Crystal record: GaSbSTe2 (Imm2)

This crystal was built from BiSbSeTe2 (Imm2; itself made from Sb2Te3 by substitution) by replacing Bi by Ga, then replacing Se by S.

How was it computed?
We optimised the atoms and lattice with plane-wave PBEsol in VASP, keeping the symmetry. For comparison we relaxed it with the machine-learned potential PET-OMat-S.

Computing times, on virtual CPUs of a shared server
Method | k-points | One run
PBEsol (VASP) | 8×8×8 | 2.8 min on 4 CPUs
PET-OMat-S | n/a | under 1 s on 1 CPU
One run is the wall time to compute the 10-atom cell from scratch, at fixed geometry with those k-points, plus any analysis of its bands, orbitals and charges, which differs between methods.

A machine-learned potential finds that this structure, once disturbed, distorts and gains at least 36 meV per atom. The density of states is a broadened average over interpolated bands, and can be 20% or more from the value at the Fermi level itself. The formation energy's elemental references include the S8 molecule. The k-mesh alone can make changes of about 3% in the density of states, so its trend here is hardly resolved.

Where are the atoms?
data_GaSbSTe2
_symmetry_space_group_name_H-M 'Imm2'
_symmetry_Int_Tables_number 44
_cell_length_a 4.072
_cell_length_b 5.928
_cell_length_c 21.14
_cell_angle_alpha 90
_cell_angle_beta 90
_cell_angle_gamma 90
loop_
_atom_site_label
_atom_site_fract_x
_atom_site_fract_y
_atom_site_fract_z
S1 0 0 0.3079
S2 0.5 0 0.0053
Sb1 0.5 0 0.3902
Sb2 0.5 0 0.2011
Te1 0 0 0.8899
Te2 0 0 0.1007
Te3 0 0 0.6996
Te4 0 0 0.5051
Ga1 0 0.5 0.0991
Ga2 0 0.5 0.3009

What is known of its stability?
At 0 K, PET-OMat-S finds it unstable, with imaginary vibration at the zone centre (down to 117i cm⁻¹).

What does the calculation predict?
Formation energy (eV/atom): PBEsol gives −0.079, PET-OMat-S gives −0.049
Volume per atom (Å³): PBEsol gives 25.51, PET-OMat-S gives 26.94
Density of states within 0.4 eV of E_F (states/eV per atom): PBEsol gives 0.35

It has no band gap in PBEsol.